Monoclinic Tl2Ag2SeS from first principles

Tl2Ag2SeS was derived from TlCuSe (P4/nmm) by replacing Cu by Ag, then making a 2 + 2 superlattice of Se and S (100) planes.

VASP relaxed the cell in HSE06, with PBE PAW potentials (S, Se, Ag, Tl_d), a 450 eV cutoff, Gaussian smearing of 0.02 eV, 25% exact exchange screened at 0.2 1/Å, and energies, forces and stresses corrected to twice the k-points along each axis by r2SCAN's change. That geometry also served for the hybrid M06-2X (VASP). A copy was also relaxed with r2SCAN (VASP).

Computing times, on virtual CPUs of a shared Intel Xeon server
Method | k-points | One run
HSE06 (VASP) | 3×2×2 | 5.7 min on 8 CPUs
r2SCAN (VASP) | 6×3×3 | 5.2 min on 2 CPUs
M06-2X (VASP) | 3×2×2 | 3.3 min on 16 CPUs
One run is the wall time to compute the 12-atom cell from scratch, at fixed geometry with those k-points, plus any analysis of its bands, orbitals and charges, which differs between methods. Semilocal runs correct the energies, forces and stresses of HSE06 (VASP) for a coarse k-mesh, and a single run's time leaves them out.

The M06-2X k-mesh misses a band edge, which was reached by a step of 0.34 eV along the r2SCAN bands. Spin-orbit coupling is left out of the properties listed below, though the crystal holds Tl. The formation energy's elemental references include the S8 molecule. Optical values are for the mean permittivity over polarisations, from direct transitions, broadened by 0.1 eV or more, and lack excitons, local fields and phonons. They have a k-mesh of their own (12×6×6), which can leave them a few per cent off. For M06-2X they come from the transitions of r2SCAN, all moved by the difference between the direct gaps, which can jump by a few tenths of an eV where that gap changes its k-point or its bands. For HSE06 they come from its own bands, often on a coarser mesh. The onset of absorption is not the band gap. In tests on known crystals, it was typically 23% too low in PBEsol and 8% too low in r2SCAN, but 9% too high with the hybrid HSE06. M06-2X is a global hybrid meta-GGA of the Minnesota family, with many parameters that were fitted to molecules. M06-2X typically makes a semiconductor's gap 2.3 eV too wide. The HSE06 k-mesh is coarse, which can put its gap about 0.1 eV off.

data_Tl2Ag2SeS
_symmetry_space_group_name_H-M 'P21/m'
_symmetry_Int_Tables_number 11
_cell_length_a 8.365
_cell_length_b 4.279
_cell_length_c 8.564
_cell_angle_alpha 90
_cell_angle_beta 90.92
_cell_angle_gamma 90
loop_
_atom_site_label
_atom_site_fract_x
_atom_site_fract_y
_atom_site_fract_z
Ag1 0.0005 0.75 0.625
Ag2 0.0001 0.75 0.1251
S1 0.8076 0.25 0.1227
Se1 0.2138 0.75 0.3787
Tl1 0.3332 0.25 0.1159
Tl2 0.3365 0.25 0.639

Property | HSE06 | r2SCAN | M06-2X
Band gap (eV) | 1.15 | 0.73 | 3.54
Formation energy (eV/atom) | −0.280 | −0.297 | n/a
Volume per atom (Å³) | 25.54 | 24.90 | n/a
Onset of strong absorption (10 per μm), in eV | 1.90 | 1.40 | 3.79

In HSE06 the gap is indirect; the conduction edge is mainly Tl p and Ag s.